Cubic ScNbRu4 from first principles

ScNbRu4 was modelled from ScNbCo4 (F-43m) by replacing Co by Ru.

The DFT code relaxed the cell in r2SCAN, with the DFT code's soft PAW datasets, plane waves to 500 eV, Gaussian smearing of 0.1 eV. A copy was also relaxed with the hybrid HSE06, PBEsol and the machine-learned potential PET-OMat-S.

Computing times, on virtual CPUs of a shared AMD EPYC server
Method | k-points | One run
r2SCAN | 10×10×10 | 54 s on 1 CPU
PBEsol | 10×10×10 | 38 s on 1 CPU
r2SCAN+rVV10 | 10×10×10 | 38 s on 1 CPU
HSE06 | 8×8×8 | 2.1 min on 6 CPUs
PET-OMat-S | n/a | under 1 s on 1 CPU
One run is the wall time to compute the 6-atom cell from scratch, at fixed geometry with those k-points, plus any analysis of its bands, orbitals and charges, which differs between methods.

HSE06 tends to make a metal's bands too wide and its moments too large, so a GGA is often nearer to measurement. The density of states is a broadened average over interpolated bands, and can be 20% or more from the value at the Fermi level itself.

The crystal is cubic, F-43m (No. 216), with a = 7.228 Å. Its sites are Sc 4a (0, 0, 0); Ru 16e (0.125, 0.125, 0.625); Nb 4c (1/4, 1/4, 1/4).

Property | r2SCAN | HSE06 | PBEsol | PET-OMat-S
Formation energy (eV/atom) | −0.201 | −0.205 | −0.157 | −0.158
Volume per atom (Å³) | 15.73 | 15.48 | 15.47 | 16.01
Bulk modulus (GPa) | n/a | 251 | 244 | 220
Density of states at E_F (states/eV per atom) | 1.08 | 0.88 | 1.09 | n/a
Shear modulus (GPa) | n/a | n/a | 72 | 65
Debye temperature from elasticity (K) | n/a | n/a | 367 | 352
Highest phonon at Γ (cm⁻¹) | 297 | n/a | 308 | 286

It has no band gap in r2SCAN, and the states at the Fermi level are mainly Ru d. It has none in HSE06 either.

At 0 K, r2SCAN finds a vibration that is very soft or unstable, though PBEsol finds no imaginary vibration at the zone centre.